Relaxed structures: W5Mo4

Hydrostatic pressure was applied to W5Mo4. The atoms and the lattice relaxed at each pressure.

W5Mo4 (I4/mmm), relaxed in optPBE-vdW (VASP):
{"group": "I4/mmm", "cell": {"a": 9.545, "c": 3.183}, "sites": [["Mo", "8i", 0, 0.3336, 0], ["W", "2a", 0, 0, 0], ["W", "8h", 0.1668, 0.1668, 0.5]]}

W5Mo4 (I4/mmm), relaxed in WC (SIESTA):
{"group": "I4/mmm", "cell": {"a": 9.466, "c": 3.156}, "sites": [["Mo", "8i", 0, 0.3337, 0], ["W", "2a", 0, 0, 0], ["W", "8h", 0.1668, 0.1668, 0.5]]}

W5Mo4 (I4/mmm), at 2.5 GPa, relaxed in r2SCAN (our DFT code):
{"group": "I4/mmm", "cell": {"a": 9.455, "c": 3.153}, "sites": [["Mo", "8i", 0, 0.3335, 0], ["W", "2a", 0, 0, 0], ["W", "8h", 0.1667, 0.1667, 0.5]]}

W5Mo4 (I4/mmm), at 2.5 GPa, relaxed in PBEsol (our DFT code):
{"group": "I4/mmm", "cell": {"a": 9.404, "c": 3.136}, "sites": [["Mo", "8i", 0, 0.3338, 0], ["W", "2a", 0, 0, 0], ["W", "8h", 0.1668, 0.1668, 0.5]]}

W5Mo4 (I4/mmm), at 2.5 GPa, relaxed in HSE06 (our DFT code):
{"group": "I4/mmm", "cell": {"a": 9.425, "c": 3.145}, "sites": [["Mo", "8i", 0, 0.334, 0], ["W", "2a", 0, 0, 0], ["W", "8h", 0.1667, 0.1667, 0.5]]}

W5Mo4 (I4/mmm), at 5 GPa, relaxed in r2SCAN (our DFT code):
{"group": "I4/mmm", "cell": {"a": 9.43, "c": 3.144}, "sites": [["Mo", "8i", 0, 0.3336, 0], ["W", "2a", 0, 0, 0], ["W", "8h", 0.1667, 0.1667, 0.5]]}

W5Mo4 (I4/mmm), at 5 GPa, relaxed in PBEsol (our DFT code):
{"group": "I4/mmm", "cell": {"a": 9.38, "c": 3.128}, "sites": [["Mo", "8i", 0, 0.3338, 0], ["W", "2a", 0, 0, 0], ["W", "8h", 0.1668, 0.1668, 0.5]]}

W5Mo4 (I4/mmm), at 5 GPa, relaxed in HSE06 (our DFT code):
{"group": "I4/mmm", "cell": {"a": 9.4, "c": 3.138}, "sites": [["Mo", "8i", 0, 0.334, 0], ["W", "2a", 0, 0, 0], ["W", "8h", 0.1667, 0.1667, 0.5]]}

W5Mo4 (I4/mmm), at 10 GPa, relaxed in r2SCAN (our DFT code):
{"group": "I4/mmm", "cell": {"a": 9.383, "c": 3.128}, "sites": [["Mo", "8i", 0, 0.3337, 0], ["W", "2a", 0, 0, 0], ["W", "8h", 0.1667, 0.1667, 0.5]]}

W5Mo4 (I4/mmm), at 10 GPa, relaxed in PBEsol (our DFT code):
{"group": "I4/mmm", "cell": {"a": 9.333, "c": 3.112}, "sites": [["Mo", "8i", 0, 0.3339, 0], ["W", "2a", 0, 0, 0], ["W", "8h", 0.1668, 0.1668, 0.5]]}

W5Mo4 (I4/mmm), at 10 GPa, relaxed in optPBE-vdW (VASP):
{"group": "I4/mmm", "cell": {"a": 9.44, "c": 3.148}, "sites": [["Mo", "8i", 0, 0.3338, 0], ["W", "2a", 0, 0, 0], ["W", "8h", 0.1668, 0.1668, 0.5]]}

W5Mo4 (I4/mmm), at 10 GPa, relaxed in HSE06 (our DFT code):
{"group": "I4/mmm", "cell": {"a": 9.354, "c": 3.122}, "sites": [["Mo", "8i", 0, 0.3341, 0], ["W", "2a", 0, 0, 0], ["W", "8h", 0.1667, 0.1667, 0.5]]}

W5Mo4 (I4/mmm), at 10 GPa, relaxed in WC (SIESTA):
{"group": "I4/mmm", "cell": {"a": 9.369, "c": 3.124}, "sites": [["Mo", "8i", 0, 0.3339, 0], ["W", "2a", 0, 0, 0], ["W", "8h", 0.1668, 0.1668, 0.5]]}
